Crystal record: La2Sc2InN5 (C2/m)

La2Sc2InN5 was modelled from Y2Sc2InN5 (C2/m; itself made from ScN by substitution) by replacing Y by La.

How was it computed?
The geometry is from LDA (VASP, 520 eV cutoff) under symmetry constraints. Single-point runs followed with r2SCAN (VASP). Values from the machine-learned potential PET-OMat-S follow a separate relaxation.

Computing times, on virtual CPUs of a shared server
Method | k-points | One run
LDA (VASP) | 8×8×8 | 5.7 min on 16 CPUs
r2SCAN (VASP) | 8×8×8 | 15 min on 8 CPUs
PET-OMat-S | n/a | under 1 s on 1 CPU
One run is the wall time to compute the 10-atom cell from scratch, at fixed geometry with those k-points, plus any analysis of its bands, orbitals and charges, which differs between methods.

A machine-learned potential finds that this structure, once disturbed, distorts and gains at least 48 meV per atom.

Where are the atoms?
The crystal is monoclinic (C2/m). Its primitive cell in POSCAR format:
La2Sc2InN5
1.0
0 -3.3683 0
-5.5342 1.6842 -0.0315
-1.5499 1.6842 -7.446
N Sc La In
5 2 2 1
Direct
0 0 0
0.2066 0.5812 0.8319
0.4234 0.2305 0.6163
0.5766 0.7695 0.3837
0.7934 0.4188 0.1681
0.3924 0.6914 0.0935
0.6076 0.3086 0.9065
0.1976 0.1018 0.2933
0.8024 0.8982 0.7067
0 0.5 0.5

What does the calculation predict?
Property | Method and value
Band gap (eV) | LDA gives 0.26, r2SCAN gives 0.69
Formation energy (eV/atom) | LDA gives −1.448, PET-OMat-S gives −1.183
Volume per atom (Å³) | LDA gives 13.86, PET-OMat-S gives 14.67
Bulk modulus (GPa) | PET-OMat-S gives 130
Harmonic-mean electron mass (m_e) | r2SCAN gives 0.394
Harmonic-mean hole mass (m_e) | r2SCAN gives 0.74

What is known of its stability?
At 0 K, PET-OMat-S finds it unstable, with imaginary vibration at the zone centre (down to 142i cm⁻¹).